Tetragonal InAlPb2 from first principles

InAlPb2 was built from InAlSn2 (P4/mmm) by replacing Sn by Pb.

How was it computed?
Our DFT code relaxed the cell in r2SCAN, with our DFT code's soft PAW datasets, plane waves to 500 eV, Gaussian smearing of 0.1 eV. A copy was also relaxed with PBEsol (our DFT code), the machine-learned potential PET-MAD-S 1.6 and r2SCAN-L (VASP).

Computing times, on virtual CPUs of a shared AMD EPYC server
Method | k-points | One run
r2SCAN (our DFT code) | 10×10×4 | 36 s on 1 CPU
r2SCAN (VASP) | 10×10×4 | not given
PBEsol (our DFT code) | 10×10×4 | 24 s on 1 CPU
r2SCAN-L (VASP) | 10×10×4 | not given
SCAN (VASP) | 10×10×4 | not given
HSE06 (our DFT code) | 8×8×3 | 33 s on 2 CPUs
PET-MAD-S 1.6 | n/a | under 1 s on 1 CPU
One run is the wall time to compute the 4-atom cell from scratch, at fixed geometry with those k-points, plus any analysis of its bands, orbitals and charges, which differs between methods.

The Fermi velocity is from interpolated bands, which at times puts it 10 to 20% too low. r2SCAN-L is an orbital-free form of r2SCAN, which takes the density's Laplacian in place of the kinetic energy density. The density of states is a broadened average over interpolated bands, and can be 20% or more from the value at the Fermi level itself.

Where are the atoms?
{"space_group": "P4/mmm (No. 123)", "abc_angstrom": [3.536, 3.536, 8.667], "angles": [90, 90, 90], "sites": [["Al", "1b", 0, 0, 0.5], ["In", "1a", 0, 0, 0], ["Pb", "2h", 0.5, 0.5, 0.281]]}

What is known of its stability?
At 0 K, r2SCAN finds no imaginary vibration at the zone centre, though PET-MAD-S 1.6 finds almost no stiffness against one strain. In r2SCAN it is unstable against its elements.

What does the calculation predict?
Formation energy (eV/atom): r2SCAN gives 0.156, PBEsol gives 0.116, PET-MAD-S 1.6 gives 0.183, r2SCAN-L gives 0.149
Volume per atom (Å³): r2SCAN gives 27.09, PBEsol gives 26.16, PET-MAD-S 1.6 gives 27.26, r2SCAN-L gives 27.63
Bulk modulus (GPa): PBEsol gives 46
Density of states at E_F (states/eV per atom): r2SCAN gives 0.43, PBEsol gives 0.44, r2SCAN-L gives 0.47
Shear modulus (GPa): PBEsol gives 10
Debye temperature from elasticity (K): PBEsol gives 124
Highest phonon at Γ (cm⁻¹): r2SCAN gives 179, PBEsol gives 183, PET-MAD-S 1.6 gives 172
Mean Fermi velocity (10⁵ m/s): r2SCAN gives 10.6, PBEsol gives 10.5, r2SCAN-L gives 9.7

It has no band gap in r2SCAN, and the states at the Fermi level are mainly Pb p and In p. It has none in HSE06 either.